Relaxed structures: Hf4WSi5

In Hf4WSi5, every Hf atom was replaced by Zr or Nb. Each began in the structure of Hf4WSi5, and the atoms and the lattice relaxed within its symmetry.

Hf4WSi5 (R-3m), unstable to distortion according to a learned potential, relaxed in PBE (our DFT code):
{"group": "R-3m", "cell": {"a": 3.742, "c": 45.714}, "sites": [["Hf", "6c", 0, 0, 0.1037], ["Hf", "6c", 0, 0, 0.2989], ["Si", "3a", 0, 0, 0], ["Si", "6c", 0, 0, 0.195], ["Si", "6c", 0, 0, 0.4025], ["W", "3b", 0, 0, 0.5]]}

Zr4WSi5 (R-3m), unstable to distortion according to a learned potential, relaxed in PBEsol (VASP):
{"group": "R-3m", "cell": {"a": 3.747, "c": 45.137}, "sites": [["Si", "3a", 0, 0, 0], ["Si", "6c", 0, 0, 0.1942], ["Si", "6c", 0, 0, 0.4029], ["W", "3b", 0, 0, 0.5], ["Zr", "6c", 0, 0, 0.1044], ["Zr", "6c", 0, 0, 0.2986]]}

Nb4WSi5 (R-3m), unstable to distortion according to a learned potential, relaxed in PBEsol (VASP):
{"group": "R-3m", "cell": {"a": 3.599, "c": 43.675}, "sites": [["Nb", "6c", 0, 0, 0.1011], ["Nb", "6c", 0, 0, 0.2992], ["Si", "3a", 0, 0, 0], ["Si", "6c", 0, 0, 0.1978], ["Si", "6c", 0, 0, 0.401], ["W", "3b", 0, 0, 0.5]]}

Nb4WSi5 (R-3m), unstable to distortion according to a learned potential, relaxed in PBE (our DFT code):
{"group": "R-3m", "cell": {"a": 3.631, "c": 44.153}, "sites": [["Nb", "6c", 0, 0, 0.1011], ["Nb", "6c", 0, 0, 0.2992], ["Si", "3a", 0, 0, 0], ["Si", "6c", 0, 0, 0.1977], ["Si", "6c", 0, 0, 0.401], ["W", "3b", 0, 0, 0.5]]}

Nb4WSi5 (R-3m), held on the lattice of Hf4WSi5, relaxed in r2SCAN (our DFT code):
{"group": "R-3m", "cell": {"a": 3.731, "c": 45.583}, "sites": [["Nb", "6c", 0, 0, 0.1009], ["Nb", "6c", 0, 0, 0.2986], ["Si", "3a", 0, 0, 0], ["Si", "6c", 0, 0, 0.1971], ["Si", "6c", 0, 0, 0.4012], ["W", "3b", 0, 0, 0.5]]}

Nb4WSi5 (R-3m), held on the lattice of Hf4WSi5, relaxed in PBEsol (VASP):
{"group": "R-3m", "cell": {"a": 3.703, "c": 45.246}, "sites": [["Nb", "6c", 0, 0, 0.1008], ["Nb", "6c", 0, 0, 0.2985], ["Si", "3a", 0, 0, 0], ["Si", "6c", 0, 0, 0.1974], ["Si", "6c", 0, 0, 0.4012], ["W", "3b", 0, 0, 0.5]]}
